Relaxed structures: MgScCu4

The amount of Ag in MgScCu4 was varied, by putting it in place of one Mg atom in cells of 48 and 24 atoms. In each cell the atoms and the lattice relaxed.

MgScCu4 (F-43m), relaxed in AM05 (Quantum ESPRESSO):
{"group": "F-43m", "cell": {"a": 6.949}, "sites": [["Cu", "16e", 0.1246, 0.1246, 0.6246], ["Mg", "4c", 0.25, 0.25, 0.25], ["Sc", "4a", 0, 0, 0]]}

MgScCu4 (F-43m), relaxed in r2SCAN+SOC (our DFT code):
{"group": "F-43m", "cell": {"a": 7.001}, "sites": [["Cu", "16e", 0.1245, 0.1245, 0.6245], ["Mg", "4c", 0.25, 0.25, 0.25], ["Sc", "4a", 0, 0, 0]]}

MgScCu4 (F-43m), relaxed in HSE06 (our DFT code):
{"group": "F-43m", "cell": {"a": 7.086}, "sites": [["Cu", "16e", 0.1245, 0.1245, 0.6245], ["Mg", "4c", 0.25, 0.25, 0.25], ["Sc", "4a", 0, 0, 0]]}

Ag substituting for Mg in MgScCu4 (F-43m), 12.5% Ag, relaxed in r2SCAN (our DFT code):
{"group": "F-43m", "cell": {"a": 13.986}, "sites": [["Ag", "4d", 0.25, 0.25, 0.75], ["Cu", "16e", 0.0625, 0.0625, 0.4375], ["Cu", "16e", 0.0627, 0.0627, 0.9373], ["Cu", "48h", 0.062, 0.1867, 0.8133], ["Cu", "48h", 0.0626, 0.1871, 0.3129], ["Mg", "4c", 0.25, 0.25, 0.25], ["Mg", "24f", 0, 0, 0.2517], ["Sc", "16e", 0.1247, 0.1247, 0.1247], ["Sc", "16e", 0.1293, 0.1293, 0.6293]]}

Ag substituting for Mg in MgScCu4 (F-43m), 12.5% Ag, relaxed in PBEsol (our DFT code):
{"group": "F-43m", "cell": {"a": 13.912}, "sites": [["Ag", "4d", 0.25, 0.25, 0.75], ["Cu", "16e", 0.0625, 0.0625, 0.4375], ["Cu", "16e", 0.0627, 0.0627, 0.9373], ["Cu", "48h", 0.0622, 0.1868, 0.8132], ["Cu", "48h", 0.0626, 0.1872, 0.3128], ["Mg", "4c", 0.25, 0.25, 0.25], ["Mg", "24f", 0, 0, 0.2516], ["Sc", "16e", 0.1247, 0.1247, 0.1247], ["Sc", "16e", 0.1293, 0.1293, 0.6293]]}

Ag substituting for Mg in MgScCu4 (F-43m), 12.5% Ag, relaxed in r2SCAN+SOC (our DFT code):
{"group": "F-43m", "cell": {"a": 13.985}, "sites": [["Ag", "4d", 0.25, 0.25, 0.75], ["Cu", "16e", 0.0625, 0.0625, 0.4375], ["Cu", "16e", 0.0627, 0.0627, 0.9373], ["Cu", "48h", 0.062, 0.1867, 0.8133], ["Cu", "48h", 0.0626, 0.1871, 0.3129], ["Mg", "4c", 0.25, 0.25, 0.25], ["Mg", "24f", 0, 0, 0.2517], ["Sc", "16e", 0.1247, 0.1247, 0.1247], ["Sc", "16e", 0.1293, 0.1293, 0.6293]]}

Ag substituting for Mg in MgScCu4 (F-43m), 12.5% Ag, relaxed in HSE06 (our DFT code):
{"group": "F-43m", "cell": {"a": 14.153}, "sites": [["Ag", "4d", 0.25, 0.25, 0.75], ["Cu", "16e", 0.0626, 0.0626, 0.4374], ["Cu", "16e", 0.0627, 0.0627, 0.9373], ["Cu", "48h", 0.062, 0.1867, 0.8133], ["Cu", "48h", 0.0626, 0.1872, 0.3128], ["Mg", "4c", 0.25, 0.25, 0.25], ["Mg", "24f", 0, 0, 0.2518], ["Sc", "16e", 0.1246, 0.1246, 0.1246], ["Sc", "16e", 0.13, 0.13, 0.63]]}

Ag substituting for Mg in MgScCu4 (F-43m), 25% Ag, relaxed in r2SCAN (our DFT code):
{"group": "P-43m", "cell": {"a": 6.983}, "sites": [["Ag", "1a", 0, 0, 0], ["Cu", "4e", 0.3751, 0.3751, 0.3751], ["Cu", "12i", 0.1268, 0.1268, 0.3764], ["Mg", "3c", 0, 0.5, 0.5], ["Sc", "4e", 0.2422, 0.2422, 0.7578]]}

Ag substituting for Mg in MgScCu4 (F-43m), 25% Ag, relaxed in PBEsol (our DFT code):
{"group": "P-43m", "cell": {"a": 6.945}, "sites": [["Ag", "1a", 0, 0, 0], ["Cu", "4e", 0.375, 0.375, 0.375], ["Cu", "12i", 0.1265, 0.1265, 0.376], ["Mg", "3c", 0, 0.5, 0.5], ["Sc", "4e", 0.2422, 0.2422, 0.7578]]}

Ag substituting for Mg in MgScCu4 (F-43m), 25% Ag, relaxed in AM05 (Quantum ESPRESSO):
{"group": "P-43m", "cell": {"a": 6.927}, "sites": [["Ag", "1a", 0, 0, 0], ["Cu", "4e", 0.375, 0.375, 0.375], ["Cu", "12i", 0.1263, 0.1263, 0.3758], ["Mg", "3c", 0, 0.5, 0.5], ["Sc", "4e", 0.2425, 0.2425, 0.7575]]}

Ag substituting for Mg in MgScCu4 (F-43m), 25% Ag, relaxed in r2SCAN+SOC (our DFT code):
{"group": "P-43m", "cell": {"a": 6.983}, "sites": [["Ag", "1a", 0, 0, 0], ["Cu", "4e", 0.3751, 0.3751, 0.3751], ["Cu", "12i", 0.1268, 0.1268, 0.3764], ["Mg", "3c", 0, 0.5, 0.5], ["Sc", "4e", 0.2421, 0.2421, 0.7579]]}

Ag substituting for Mg in MgScCu4 (F-43m), 25% Ag, relaxed in HSE06 (our DFT code):
{"group": "P-43m", "cell": {"a": 7.069}, "sites": [["Ag", "1a", 0, 0, 0], ["Cu", "4e", 0.3751, 0.3751, 0.3751], ["Cu", "12i", 0.1268, 0.1268, 0.3764], ["Mg", "3c", 0, 0.5, 0.5], ["Sc", "4e", 0.2409, 0.2409, 0.7591]]}
